Crystal record: Ca4SeTe3 (Cmmm)

The starting structure is a calculated one from the Alexandria database (agm006013556).

Our DFT code relaxed the cell in r2SCAN, with our DFT code's soft PAW datasets, plane waves to 500 eV, Gaussian smearing of 0.02 eV. That geometry also served for the hybrid HSE06 (our DFT code) and r2SCAN+SOC (our DFT code). A copy was also relaxed with PBEsol (our DFT code).

Computing times, on virtual CPUs of a shared AMD EPYC server
Method | k-points | One run
r2SCAN (our DFT code) | 4×4×6 | 75 s on 1 CPU
PBEsol (our DFT code) | 4×4×6 | 49 s on 1 CPU
MN15-L (VASP) | 4×4×6 | not given
r2SCAN+SOC (our DFT code) | 4×4×6 | 58 s on 4 CPUs
HSE12s (VASP) | 2×2×4 | not given
HSE06 (our DFT code) | 2×2×4 | 49 s on 1 CPU
One run is the wall time to compute the 8-atom cell from scratch, at fixed geometry with those k-points, plus any analysis of its bands, orbitals and charges, which differs between methods.

The crystal is orthorhombic (Cmmm). Its primitive cell in extended XYZ format, in Å:
8
Lattice="-6.2723 4.4388 0 6.2723 4.4388 0 0 0 -4.4336" pbc="T T T"
Ca 0 2.125 0
Ca 0 6.753 0
Ca -3.21 4.439 -2.217
Ca 3.21 4.439 -2.217
Se 0 0 -2.217
Te 0 4.439 -2.217
Te 3.136 2.219 0
Te -3.136 2.219 0

At 0 K, r2SCAN finds no imaginary vibration at the zone centre.

Property | Method and value
Band gap (eV) | r2SCAN gives 1.94, HSE06 gives 2.33, PBEsol gives 1.35, r2SCAN+SOC gives 1.70
Formation energy (eV/atom) | r2SCAN gives −2.004, PBEsol gives −1.739
Volume per atom (Å³) | r2SCAN gives 30.86, PBEsol gives 29.66
Mean static permittivity | r2SCAN gives 12.0, PBEsol gives 12.9
Bulk modulus (GPa) | PBEsol gives 43
Harmonic-mean hole mass (m_e) | r2SCAN gives 0.39, PBEsol gives 0.33
Mean electronic permittivity | r2SCAN gives 5.72, PBEsol gives 6.67
Shear modulus (GPa) | PBEsol gives 27

In r2SCAN the gap is direct; the valence edge is mainly Te p; the conduction edge is mainly Ca d. GLLB-SC in the program GPAW has no result, as it didn't converge within the allowed steps.